Relaxed structures: Pt13Ni3

In Pt13Ni3, one Ni atom in 6 (next to 2 Ni and 10 Pt) was replaced by Co or Au. All runs used one cell of 32 atoms, in which the atoms and the lattice relaxed.

Pt13Ni3 (Amm2), spin-polarized, relaxed in HSE06 (doubtful):
{"group": "Amm2", "cell": {"a": 7.795, "b": 7.767, "c": 7.773}, "sites": [["Ni", "2a", 0, 0, 0.0011], ["Ni", "4c", 0.2517, 0, 0.7488], ["Pt", "2a", 0, 0, 0.5099], ["Pt", "2b", 0.5, 0, 0.5015], ["Pt", "2b", 0.5, 0, 0.993], ["Pt", "4c", 0.2464, 0, 0.2506], ["Pt", "4d", 0, 0.244, 0.756], ["Pt", "4e", 0.5, 0.2487, 0.7477], ["Pt", "8f", 0.2452, 0.2458, 0]]}

Co substituting for Ni (next to 2 Ni and 10 Pt) in Pt13Ni3 (Amm2), 1 in 6, spin-polarized, relaxed in PBEsol:
32
Lattice="0 -7.7037 0 7.6893 0 0 0 0 7.7299" pbc="T T T"
Pt 0 -3.852 0.04
Pt 3.845 -3.852 0.028
Co 0 0 0
Pt 3.845 -5.749 1.929
Ni 1.908 -3.852 1.939
Ni 5.781 -3.852 1.939
Pt 3.845 -1.955 1.929
Pt 1.872 0 1.913
Pt 5.818 0 1.913
Pt 0 -5.705 1.957
Pt 0 -1.998 1.957
Pt 3.845 -3.852 3.835
Pt 1.889 -5.752 3.866
Pt 5.8 -5.752 3.866
Ni 0 -3.852 3.87
Pt 1.889 -1.952 3.866
Pt 5.8 -1.952 3.866
Pt 0 0 3.903
Pt 3.845 0 3.894
Pt 0 -5.862 5.831
Pt 3.845 -5.809 5.797
Pt 1.874 -3.852 5.784
Pt 5.816 -3.852 5.784
Pt 3.845 -1.895 5.797
Pt 0 -1.841 5.831
Ni 1.902 0 5.819
Ni 5.787 0 5.819
Pt 1.888 -5.809 7.728
Pt 5.801 -5.809 7.728
Pt 1.888 -1.895 7.728
Pt 5.801 -1.895 7.728
Pt 3.845 0 7.701

Co substituting for Ni (next to 2 Ni and 10 Pt) in Pt13Ni3 (Amm2), 1 in 6, spin-polarized, relaxed in HSE06 (doubtful):
32
Lattice="0 -7.7309 0 7.7914 0 0 0 0 7.8183" pbc="T T T"
Pt 3.896 -3.865 0.003
Pt 3.896 0 0.039
Pt 0 -3.865 0.062
Co 0 0 0.056
Pt 3.896 -5.767 1.945
Pt 3.896 -1.964 1.945
Pt 1.909 0 1.936
Pt 5.882 0 1.936
Pt 0 -5.715 1.992
Ni 1.951 -3.865 1.955
Ni 5.84 -3.865 1.955
Pt 0 -2.016 1.992
Pt 1.92 -5.777 3.924
Pt 5.871 -5.777 3.924
Pt 3.896 -3.865 3.862
Pt 1.92 -1.954 3.924
Pt 5.871 -1.954 3.924
Pt 0 0 3.855
Pt 3.896 0 3.906
Ni 0 -3.865 3.991
Pt 1.888 -3.865 5.845
Pt 5.903 -3.865 5.845
Pt 0 -5.923 5.906
Pt 3.896 -5.836 5.854
Pt 3.896 -1.895 5.854
Pt 0 -1.808 5.906
Ni 1.951 0 5.869
Ni 5.841 0 5.869
Pt 1.927 -5.817 7.8
Pt 5.864 -5.817 7.8
Pt 1.927 -1.914 7.8
Pt 5.864 -1.914 7.8

Au substituting for Ni (next to 2 Ni and 10 Pt) in Pt13Ni3 (Amm2), 1 in 6, spin-polarized, relaxed in PBEsol:
32
Lattice="0 -7.7432 0 7.7184 0 0 0 0 7.7524" pbc="T T T"
Pt 1.931 -5.786 0.012
Pt 5.787 -5.786 0.012
Pt 0 -3.872 0.041
Pt 3.859 -3.872 0.045
Pt 1.931 -1.958 0.012
Pt 5.787 -1.958 0.012
Pt 3.859 -5.777 1.951
Pt 0 -5.703 1.995
Ni 1.921 -3.872 1.967
Ni 5.797 -3.872 1.967
Pt 0 -2.04 1.995
Pt 3.859 -1.967 1.951
Pt 1.918 0 1.957
Pt 5.8 0 1.957
Pt 3.859 -3.872 3.844
Pt 1.909 -5.779 3.874
Pt 5.809 -5.779 3.874
Ni 0 -3.872 3.873
Pt 1.909 -1.964 3.874
Pt 5.809 -1.964 3.874
Pt 0 0 3.924
Pt 3.859 0 3.92
Pt 0 -5.798 5.786
Pt 3.859 -5.836 5.812
Pt 1.911 -3.872 5.793
Pt 5.808 -3.872 5.793
Pt 0 -1.945 5.786
Pt 3.859 -1.907 5.812
Ni 1.945 0 5.787
Ni 5.774 0 5.787
Au 0 0 7.705
Pt 3.859 0 7.723

Au substituting for Ni (next to 2 Ni and 10 Pt) in Pt13Ni3 (Amm2), 1 in 6, spin-polarized, relaxed in HSE06 (doubtful):
32
Lattice="0 -7.7606 0 7.8203 0 0 0 0 7.8318" pbc="T T T"
Pt 1.964 -5.79 0.029
Pt 5.856 -5.79 0.029
Pt 3.91 -3.88 0.009
Pt 1.964 -1.971 0.029
Pt 5.856 -1.971 0.029
Au 0 0 0.001
Pt 3.91 -5.77 1.975
Pt 0 -5.702 2.01
Ni 1.952 -3.88 1.974
Ni 5.868 -3.88 1.974
Pt 0 -2.059 2.01
Pt 3.91 -1.991 1.975
Pt 1.954 0 1.981
Pt 5.866 0 1.981
Pt 1.922 -5.776 3.896
Pt 5.898 -5.776 3.896
Ni 0 -3.88 3.923
Pt 1.922 -1.985 3.896
Pt 5.898 -1.985 3.896
Pt 3.91 0 3.925
Pt 3.91 -3.88 3.971
Pt 0 0 3.98
Pt 3.91 -5.866 5.858
Pt 0 -5.829 5.858
Pt 1.942 -3.88 5.86
Pt 5.878 -3.88 5.86
Pt 0 -1.931 5.858
Pt 3.91 -1.894 5.858
Ni 1.968 0 5.857
Ni 5.852 0 5.857
Pt 0 -3.88 7.788
Pt 3.91 0 7.785
